Trigonal Hf6SnC from first principles

The starting structure is a calculated one from the Alexandria database (agm003765436).

The geometry is from r2SCAN (VASP, 520 eV cutoff) under symmetry constraints. Single-point runs followed with MS0 (VASP). Values from PBEsol (GPAW) and the machine-learned potential PET-OMAD-S follow a separate relaxation.

Computing times, on virtual CPUs of a shared Intel Xeon server
Method | k-points | One run
r2SCAN (VASP) | 7×7×7 | not given
r2SCAN (GPAW) | 7×7×7 | 4 min on 8 CPUs
PBEsol (GPAW) | 7×7×7 | 2.8 min on 4 CPUs
MS0 (VASP) | 7×7×7 | not given
PET-OMAD-S | n/a | under 1 s on 1 CPU
One run is the wall time to compute the 8-atom cell from scratch, at fixed geometry with those k-points, plus any analysis of its bands, orbitals and charges, which differs between methods.

The formation energy's elemental references include diamond-cubic C. MS0 is the first meta-GGA “made simple”. The density of states is a broadened average over interpolated bands, and can be 20% or more from the value at the Fermi level itself.

Property | r2SCAN | PBEsol | PET-OMAD-S | MS0
Formation energy (eV/atom) | −0.398 | −0.364 | −0.363 | n/a
Volume per atom (Å³) | 20.00 | 19.63 | 19.61 | n/a
Bulk modulus (GPa) | n/a | 127 | 116 | n/a
Density of states at E_F (states/eV per atom) | 0.59 | 0.75 | n/a | 0.66
Shear modulus (GPa) | n/a | 62 | 63 | n/a
Debye temperature from elasticity (K) | n/a | 272 | 274 | n/a
Highest phonon at Γ (cm⁻¹) | n/a | 615 | 602 | n/a

It has no band gap in r2SCAN, and the states at the Fermi level are mainly Hf d.

At 0 K, PBEsol finds no imaginary vibration at the zone centre.

The crystal is trigonal (R-3). Its primitive cell in JSON:
{"lattice_angstrom": [[4.278, 2.4699, 2.5234], [-4.278, 2.4699, 2.5234], [0.0, -4.9399, 2.5234]], "species": ["C", "Sn", "Hf", "Hf", "Hf", "Hf", "Hf", "Hf"], "fractional": [[0.5, 0.5, 0.5], [0.0, 0.0, 0.0], [0.2592, 0.5948, 0.175], [0.7408, 0.4052, 0.825], [0.5948, 0.175, 0.2592], [0.4052, 0.825, 0.7408], [0.175, 0.2592, 0.5948], [0.825, 0.7408, 0.4052]]}